Relaxed structures: Sr3MoO6

In Sr3MoO6, one O atom in 24 (site 3 of 3) was replaced by P, S or Se. All runs used one cell of 40 atoms, in which the atoms and the lattice relaxed.

Sr3MoO6 (P21/c), relaxed in HSE06:
{"group": "P2_1/c", "cell": {"a": 5.798, "b": 6.051, "c": 10.137, "beta": 124.77}, "sites": [["Mo", "2d", 0.5, 0, 0.5], ["O", "4e", 0.1826, 0.0469, 0.284], ["O", "4e", 0.2765, 0.6727, 0.0442], ["O", "4e", 0.3991, 0.2389, 0.0648], ["Sr", "2a", 0, 0, 0], ["Sr", "4e", 0.2592, 0.0518, 0.745]]}

Sr3MoO6 (P21/c), relaxed in r2SCAN:
{"group": "P2_1/c", "cell": {"a": 5.809, "b": 6.068, "c": 10.155, "beta": 124.83}, "sites": [["Mo", "2d", 0.5, 0, 0.5], ["O", "4e", 0.1804, 0.0464, 0.2828], ["O", "4e", 0.2756, 0.6728, 0.0451], ["O", "4e", 0.3987, 0.2369, 0.0645], ["Sr", "2a", 0, 0, 0], ["Sr", "4e", 0.2599, 0.0532, 0.7454]]}

Sr3MoO6 (P21/c), relaxed in r2SCAN+rVV10:
{"group": "P2_1/c", "cell": {"a": 5.789, "b": 6.049, "c": 10.119, "beta": 124.88}, "sites": [["Mo", "2d", 0.5, 0, 0.5], ["O", "4e", 0.1793, 0.0458, 0.2822], ["O", "4e", 0.2751, 0.6726, 0.0455], ["O", "4e", 0.3987, 0.2358, 0.0642], ["Sr", "2a", 0, 0, 0], ["Sr", "4e", 0.2603, 0.0538, 0.7458]]}

P substituting for O (site 3 of 3) in Sr3MoO6 (P21/c), 1 in 24, spin-polarized, relaxed in HSE06:
40
Lattice="6.0803 6.2105 0.0643 -5.8475 5.9862 0.1065 -5.9788 0.0057 8.246" pbc="T T T"
Mo -2.765 9.106 0.142
O 1.526 8.099 0.21
O 1.511 2.095 0.371
O -3.971 4.594 0.521
O 2.202 4.781 0.547
Sr 0.074 6.081 0.546
O -2.662 2.666 1.892
O -2.155 8.811 1.901
Sr 0.177 9.716 1.941
Sr -0.216 2.639 2.13
Sr 3.264 6.358 2.115
O -6.224 6.078 2.169
Sr -3.22 6.213 2.234
O -0.792 5.466 2.796
O 0.935 7.602 2.947
O -4.543 4.727 3.742
O 1.799 5.318 4.042
O -4.562 7.462 4.052
P -1.093 4.636 4.243
Sr -2.807 9.119 4.234
Sr -3.304 2.735 4.261
Mo -5.856 5.937 4.262
Mo 0.441 6.537 4.336
O -7.355 7.092 4.426
O -7.068 4.383 4.539
O -1.087 7.36 4.95
O -4.731 0.977 5.744
O -5.559 5.961 6.229
Sr -8.457 5.663 6.284
Sr -5.95 3.198 6.447
Sr -3.042 5.932 6.426
Sr -5.818 8.56 6.371
O -3.478 3.508 6.524
O -3.363 9.52 6.559
O -7.749 7.582 7.812
O -1.787 7.715 7.934
Sr 0.181 6.272 7.96
O -7.118 10.221 7.988
O -7.387 4.13 8.15
Mo -2.911 9.195 8.357

P substituting for O (site 3 of 3) in Sr3MoO6 (P21/c), 1 in 24, spin-polarized, relaxed in PBEsol:
40
Lattice="6.0245 6.166 0.0615 -5.8137 5.9626 0.1108 -5.9392 0.0175 8.1927" pbc="T T T"
O 1.473 8.033 0.207
Mo -2.76 9.059 0.152
O 1.466 2.028 0.376
O -3.969 4.6 0.498
O 2.124 4.722 0.618
Sr 0.046 6.082 0.568
O -2.655 2.687 1.914
O -2.11 8.663 1.91
Sr 0.175 9.652 1.918
Sr -0.228 2.698 2.066
Sr 3.2 6.368 2.078
O -6.192 6.062 2.2
Sr -3.183 6.201 2.181
O -0.791 5.408 2.792
O 0.922 7.559 2.904
O -4.475 4.725 3.687
O 1.822 5.287 4.026
O -4.575 7.428 4.022
Mo -5.821 5.921 4.214
Sr -2.8 9.073 4.177
Sr -3.308 2.717 4.257
P -1.102 4.575 4.26
Mo 0.421 6.491 4.31
O -7.347 7.053 4.396
O -6.97 4.366 4.476
O -1.131 7.315 4.948
O -4.686 1.01 5.732
O -5.517 5.947 6.145
Sr -8.432 5.645 6.239
Sr -5.802 8.538 6.345
Sr -5.92 3.159 6.431
Sr -3.005 5.926 6.393
O -3.494 3.535 6.478
O -3.329 9.448 6.477
O -7.705 7.529 7.711
Sr 0.17 6.248 7.883
O -1.777 7.645 7.926
O -7.09 10.2 7.967
O -7.31 4.147 8.114
Mo -2.905 9.165 8.304

P substituting for O (site 3 of 3) in Sr3MoO6 (P21/c), 1 in 24, spin-polarized, relaxed in r2SCAN:
40
Lattice="6.0883 6.2259 0.0536 -5.8497 5.9953 0.117 -5.9986 0.0033 8.2357" pbc="T T T"
Mo -2.768 9.119 0.15
O 1.516 8.109 0.204
O 1.498 2.069 0.355
O -3.988 4.61 0.496
O 2.167 4.744 0.641
Sr 0.058 6.123 0.573
O -2.679 2.694 1.922
O -2.111 8.706 1.896
Sr 0.178 9.745 1.95
Sr -0.216 2.696 2.09
Sr 3.283 6.399 2.1
O -6.197 6.108 2.166
Sr -3.228 6.237 2.208
O -0.8 5.453 2.808
O 0.929 7.607 2.916
O -4.517 4.741 3.743
O 1.826 5.339 4.048
O -4.563 7.479 4.086
Mo -5.858 5.949 4.247
Sr -2.813 9.138 4.188
Sr -3.317 2.733 4.284
P -1.096 4.637 4.275
Mo 0.442 6.554 4.327
O -7.375 7.099 4.414
O -7.065 4.375 4.466
O -1.093 7.39 4.975
O -4.717 1.013 5.737
O -5.595 5.947 6.233
Sr -8.471 5.66 6.265
Sr -5.975 3.207 6.435
Sr -3.068 5.987 6.396
Sr -5.83 8.561 6.353
O -3.522 3.563 6.522
O -3.339 9.512 6.521
O -7.776 7.589 7.738
Sr 0.164 6.295 7.908
O -1.809 7.702 7.96
O -7.154 10.254 8.013
O -7.39 4.131 8.173
Mo -2.928 9.218 8.347

S substituting for O (site 3 of 3) in Sr3MoO6 (P21/c), 1 in 24, relaxed in HSE06:
40
Lattice="5.8795 6.2262 -0.1218 -5.7589 6.1104 -0.0622 -5.8476 -0.1835 8.3744" pbc="T T T"
Mo -2.884 3.038 0.02
Mo 2.858 3.092 -0.01
Sr 0.014 6.121 0.083
O 1.452 8.141 0.13
O 1.335 1.954 0.346
O -3.926 4.561 0.446
O 1.881 4.597 0.661
O -2.308 8.772 1.735
O -2.358 2.746 1.806
Sr 0.04 9.646 1.789
Sr 3.075 6.477 1.866
Sr -3.091 6.386 2.009
Sr 0.027 3.318 2.055
O -6.149 5.891 2.199
O -0.643 5.812 2.379
O 1.079 7.826 3.058
O 1.701 5.282 3.648
O -4.192 4.98 3.8
O -4.71 7.563 3.82
Mo 0.247 6.452 3.905
Sr -2.9 9.226 4.002
Mo -5.786 5.998 4.056
Sr -3.049 2.871 4.28
O -7.363 7.005 4.32
O -6.746 4.367 4.431
O -1.313 7.337 4.49
S -0.807 4.416 4.961
O 0.966 6.824 5.648
Sr -2.99 5.973 6.005
O -5.445 6.084 5.991
Sr -8.473 5.67 6.091
Sr -5.994 2.747 6.377
O -3.269 9.337 6.416
Sr -5.76 8.478 6.468
O -3.575 3.344 6.639
O -7.763 7.421 7.693
O -1.858 7.465 7.752
Sr 0.061 5.956 7.872
O -7.169 3.939 8.133
O -7.147 10.022 8.124

S substituting for O (site 3 of 3) in Sr3MoO6 (P21/c), 1 in 24, relaxed in PBEsol:
40
Lattice="5.8424 6.1987 -0.12 -5.7278 6.0886 -0.0535 -5.8184 -0.1737 8.3254" pbc="T T T"
Mo -2.862 3.029 0.032
Mo 2.842 3.083 -0.013
Sr 0.003 6.115 0.112
O 1.42 8.112 0.143
O 1.303 1.95 0.346
O -3.91 4.571 0.461
O 1.867 4.602 0.679
O -2.268 8.721 1.732
O -2.341 2.74 1.833
Sr 0.048 9.623 1.779
Sr 3.062 6.458 1.867
Sr -3.1 6.365 2.006
Sr 0.027 3.318 2.058
O -6.103 5.879 2.159
O -0.684 5.772 2.365
O 1.076 7.788 3.002
O 1.696 5.236 3.623
O -4.142 4.965 3.781
O -4.693 7.566 3.805
Mo 0.234 6.42 3.889
Mo -5.756 5.975 4.037
Sr -2.881 9.181 3.982
Sr -3.051 2.844 4.275
O -7.361 6.967 4.286
O -6.703 4.32 4.398
O -1.33 7.309 4.499
S -0.81 4.401 4.944
O 0.99 6.824 5.625
Sr -2.987 5.922 5.999
O -5.433 6.056 5.978
Sr -8.418 5.626 6.059
Sr -5.968 2.744 6.35
Sr -5.718 8.447 6.429
O -3.269 9.322 6.369
O -3.583 3.383 6.582
O -7.731 7.398 7.619
O -1.852 7.434 7.714
Sr 0.063 5.936 7.809
O -7.113 3.947 8.091
O -7.09 10.005 8.061

S substituting for O (site 3 of 3) in Sr3MoO6 (P21/c), 1 in 24, relaxed in r2SCAN:
40
Lattice="5.8871 6.2238 -0.1275 -5.7741 6.1156 -0.0582 -5.8659 -0.1808 8.3785" pbc="T T T"
Mo -2.883 3.04 0.027
Mo 2.861 3.1 -0.013
Sr 0 6.144 0.116
O 1.444 8.138 0.117
O 1.324 1.956 0.345
O -3.946 4.58 0.429
O 1.87 4.606 0.687
O -2.293 8.751 1.731
O -2.379 2.762 1.835
Sr 0.051 9.662 1.781
Sr 3.092 6.47 1.859
Sr -3.125 6.376 2.005
Sr 0.02 3.315 2.072
O -6.131 5.929 2.178
O -0.687 5.79 2.386
O 1.08 7.805 3.001
O 1.696 5.258 3.644
O -4.198 4.966 3.799
Mo 0.237 6.45 3.901
O -4.715 7.573 3.883
Sr -2.907 9.22 3.99
Mo -5.806 5.99 4.059
Sr -3.082 2.844 4.311
O -7.403 6.997 4.308
O -6.765 4.341 4.394
O -1.321 7.35 4.51
S -0.825 4.431 4.995
O 1.006 6.874 5.631
O -5.503 6.043 6.014
Sr -3.027 5.983 6.02
Sr -8.49 5.65 6.102
Sr -6.013 2.778 6.381
O -3.272 9.332 6.399
Sr -5.766 8.467 6.451
O -3.606 3.395 6.638
O -7.795 7.436 7.664
Sr 0.059 5.959 7.834
O -1.864 7.464 7.77
O -7.186 3.96 8.149
O -7.171 10.055 8.132

S substituting for O (site 3 of 3) in Sr3MoO6 (P21/c), 1 in 24, relaxed in r2SCAN+rVV10:
40
Lattice="5.8704 6.1863 -0.1353 -5.76 6.0812 -0.0531 -5.8598 -0.181 8.335" pbc="T T T"
Mo -2.869 3.024 0.028
Mo 2.851 3.091 -0.009
O 1.439 8.086 0.084
Sr -0.012 6.131 0.152
O 1.325 1.937 0.356
O -3.947 4.565 0.387
O 1.84 4.56 0.743
O -2.236 8.646 1.704
Sr 0.071 9.618 1.75
O -2.411 2.762 1.846
Sr 3.103 6.417 1.829
Sr -3.137 6.312 1.988
Sr -0.009 3.27 2.073
O -6.075 5.939 2.156
O -0.717 5.724 2.389
O 1.07 7.73 2.92
O 1.69 5.219 3.646
O -4.194 4.908 3.776
Mo 0.229 6.412 3.871
O -4.683 7.513 3.945
Sr -2.901 9.158 3.929
Mo -5.796 5.938 4.041
Sr -3.109 2.791 4.328
O -6.757 4.295 4.324
O -7.386 6.952 4.271
O -1.313 7.318 4.498
S -0.841 4.419 4.999
O 1.033 6.899 5.575
O -5.536 5.948 6
Sr -3.045 5.981 5.984
Sr -8.481 5.603 6.069
Sr -6.015 2.808 6.341
O -3.231 9.261 6.338
Sr -5.742 8.396 6.385
O -3.626 3.426 6.619
O -7.786 7.422 7.57
Sr 0.056 5.936 7.743
O -1.86 7.418 7.749
O -7.172 3.947 8.136
O -7.19 10.05 8.117

Se substituting for O (site 3 of 3) in Sr3MoO6 (P21/c), 1 in 24, relaxed in HSE06:
40
Lattice="5.9052 6.3137 -0.1997 -5.7538 6.1667 -0.1517 -5.8488 -0.3141 8.3931" pbc="T T T"
Mo 3.008 9.373 -0.222
Mo -2.899 9.247 -0.144
Sr 0.054 6.147 -0.01
O 1.492 8.204 -0.04
O -3.946 4.556 0.324
O 1.368 1.88 0.429
O 1.87 4.547 0.662
Sr 3.105 6.558 1.724
O -2.257 8.796 1.657
Sr 0.055 9.729 1.67
O -2.41 2.74 1.771
Sr -0.039 3.298 1.937
Sr -3.065 6.442 1.879
O -6.172 5.936 2.14
O -0.596 5.822 2.318
O 1.139 7.899 2.89
O -4.237 4.924 3.648
O 1.787 5.412 3.577
Mo 0.306 6.556 3.777
Sr -2.949 9.37 3.829
O -4.586 7.5 3.858
Mo -5.776 5.975 3.988
Sr -3.075 2.88 4.266
O -7.281 7.1 4.298
O -1.238 7.504 4.31
O -6.797 4.404 4.369
Se -0.778 4.479 5.018
O 0.967 6.909 5.537
Sr -2.989 6.426 5.765
O -5.412 5.993 5.932
Sr -8.498 5.739 5.974
Sr -6.06 2.699 6.326
O -3.117 9.204 6.281
Sr -5.859 8.384 6.392
O -3.564 3.032 6.677
O -7.71 7.266 7.681
O -1.789 7.411 7.708
Sr 0.054 5.897 7.8
O -7.15 9.914 8.061
O -7.149 3.802 8.184

Se substituting for O (site 3 of 3) in Sr3MoO6 (P21/c), 1 in 24, relaxed in PBEsol:
40
Lattice="5.8614 6.2659 -0.191 -5.7257 6.1342 -0.1334 -5.8198 -0.2882 8.343" pbc="T T T"
Mo -2.886 9.201 -0.126
Mo -2.874 3.045 -0.013
Sr 0.045 6.125 0.036
O 1.448 8.154 -0.025
O -3.931 4.567 0.337
O 1.337 1.876 0.432
O 1.859 4.541 0.725
Sr 3.091 6.515 1.75
O -2.203 8.709 1.656
Sr 0.068 9.688 1.662
O -2.4 2.732 1.798
Sr -3.078 6.389 1.893
Sr -0.045 3.285 1.951
O -6.113 5.925 2.104
O -0.64 5.766 2.314
O 1.126 7.845 2.839
O -4.183 4.902 3.644
O 1.78 5.361 3.578
Mo 0.286 6.513 3.772
Sr -2.937 9.301 3.802
O -4.57 7.484 3.876
Mo -5.756 5.943 3.978
Sr -3.088 2.844 4.275
O -6.756 4.341 4.327
O -7.291 7.048 4.263
O -1.268 7.457 4.325
Se -0.787 4.451 4.998
O 0.98 6.905 5.529
Sr -2.997 6.343 5.751
O -5.424 5.949 5.93
Sr -8.458 5.661 5.957
O -3.118 9.202 6.236
Sr -6.039 2.719 6.294
Sr -5.813 8.347 6.363
O -3.594 3.136 6.632
O -7.696 7.263 7.593
Sr 0.048 5.882 7.749
O -1.801 7.381 7.665
O -7.096 9.907 8.012
O -7.091 3.822 8.15

Se substituting for O (site 3 of 3) in Sr3MoO6 (P21/c), 1 in 24, relaxed in r2SCAN:
40
Lattice="5.9034 6.2859 -0.1859 -5.7699 6.1569 -0.1284 -5.8627 -0.2794 8.4007" pbc="T T T"
Mo -2.91 9.244 -0.122
Mo -2.892 3.056 -0.011
Sr 0.041 6.152 0.049
O 1.473 8.176 -0.026
O -3.963 4.576 0.328
O 1.353 1.893 0.419
O 1.866 4.556 0.728
O -2.24 8.749 1.67
Sr 0.066 9.723 1.686
O -2.428 2.755 1.804
Sr 3.119 6.523 1.759
Sr -3.099 6.4 1.913
Sr -0.042 3.289 1.976
O -6.138 5.969 2.134
O -0.642 5.795 2.34
O 1.125 7.862 2.86
O 1.775 5.378 3.609
O -4.233 4.911 3.687
Mo 0.286 6.54 3.8
Sr -2.96 9.328 3.843
O -4.607 7.501 3.934
Mo -5.801 5.966 4.012
Sr -3.116 2.837 4.317
O -6.811 4.364 4.338
O -7.337 7.067 4.295
O -1.269 7.476 4.364
Se -0.795 4.465 5.035
O 1.003 6.958 5.548
Sr -3.029 6.341 5.82
Sr -8.521 5.679 6.018
O -5.486 5.955 5.975
Sr -6.073 2.762 6.334
O -3.137 9.241 6.296
Sr -5.846 8.382 6.414
O -3.611 3.187 6.691
O -7.761 7.32 7.652
O -1.813 7.424 7.737
Sr 0.056 5.922 7.8
O -7.167 9.971 8.096
O -7.161 3.854 8.206

Se substituting for O (site 3 of 3) in Sr3MoO6 (P21/c), 1 in 24, relaxed in r2SCAN+rVV10:
40
Lattice="5.8802 6.2176 -0.1659 -5.7596 6.1021 -0.094 -5.8566 -0.235 8.3572" pbc="T T T"
Mo -2.871 3.031 0.004
Mo 2.849 3.097 0
O 1.462 8.092 -0.013
Sr 0.004 6.132 0.128
O -3.956 4.559 0.339
O 1.343 1.91 0.387
O 1.833 4.535 0.784
O -2.215 8.643 1.669
Sr 0.075 9.656 1.691
O -2.445 2.747 1.828
Sr 3.132 6.432 1.772
Sr -0.056 3.249 2
Sr -3.125 6.313 1.957
O -6.054 5.982 2.135
O -0.693 5.73 2.366
O 1.094 7.764 2.811
O 1.752 5.315 3.636
O -4.222 4.847 3.723
Mo 0.26 6.484 3.806
Sr -2.954 9.212 3.851
Mo -5.796 5.908 4.019
O -4.597 7.429 4.038
Sr -3.147 2.756 4.346
O -6.801 4.3 4.263
O -7.338 6.991 4.268
O -1.288 7.379 4.42
Se -0.797 4.409 5.017
O -4.836 0.772 5.683
Sr -3.066 6.119 5.905
Sr -8.505 5.618 6.02
O -5.562 5.846 5.997
Sr -6.059 2.833 6.31
O -3.127 9.248 6.295
Sr -5.776 8.306 6.38
O -3.628 3.367 6.664
O -7.776 7.375 7.559
Sr 0.07 5.931 7.735
O -1.834 7.39 7.732
O -7.192 10.026 8.119
O -7.144 3.878 8.203
